Relaxed structures: SnSi5C6

Hydrostatic pressure was applied to SnSi5C6. The atoms and the lattice relaxed at each pressure.

SnSi5C6 (P3m1), at 5 GPa, relaxed in PBEsol (VASP):
{"group": "P3m1", "cell": {"a": 3.134, "c": 15.466}, "sites": [["C", "1a", 0, 0, 0.2053], ["C", "1a", 0, 0, 0.5257], ["C", "1b", "1/3", "2/3", 0.3658], ["C", "1b", "1/3", "2/3", 0.8834], ["C", "1c", "2/3", "1/3", 0.0447], ["C", "1c", "2/3", "1/3", 0.7261], ["Si", "1a", 0, 0, 0.3265], ["Si", "1b", "1/3", "2/3", 0.005], ["Si", "1b", "1/3", "2/3", 0.4875], ["Si", "1c", "2/3", "1/3", 0.1659], ["Si", "1c", "2/3", "1/3", 0.8444], ["Sn", "1a", 0, 0, 0.666]]}

SnSi5C6 (P3m1), at 10 GPa, relaxed in PBEsol (VASP):
{"group": "P3m1", "cell": {"a": 3.111, "c": 15.359}, "sites": [["C", "1a", 0, 0, 0.2053], ["C", "1a", 0, 0, 0.5257], ["C", "1b", "1/3", "2/3", 0.3657], ["C", "1b", "1/3", "2/3", 0.8834], ["C", "1c", "2/3", "1/3", 0.0447], ["C", "1c", "2/3", "1/3", 0.7262], ["Si", "1a", 0, 0, 0.3265], ["Si", "1b", "1/3", "2/3", 0.005], ["Si", "1b", "1/3", "2/3", 0.4874], ["Si", "1c", "2/3", "1/3", 0.166], ["Si", "1c", "2/3", "1/3", 0.8446], ["Sn", "1a", 0, 0, 0.6657]]}

SnSi5C6 (P3m1), at 15 GPa, relaxed in PBEsol (VASP):
{"group": "P3m1", "cell": {"a": 3.09, "c": 15.261}, "sites": [["C", "1a", 0, 0, 0.2052], ["C", "1a", 0, 0, 0.5256], ["C", "1b", "1/3", "2/3", 0.3656], ["C", "1b", "1/3", "2/3", 0.8835], ["C", "1c", "2/3", "1/3", 0.0447], ["C", "1c", "2/3", "1/3", 0.7264], ["Si", "1a", 0, 0, 0.3265], ["Si", "1b", "1/3", "2/3", 0.0051], ["Si", "1b", "1/3", "2/3", 0.4873], ["Si", "1c", "2/3", "1/3", 0.166], ["Si", "1c", "2/3", "1/3", 0.8447], ["Sn", "1a", 0, 0, 0.6654]]}
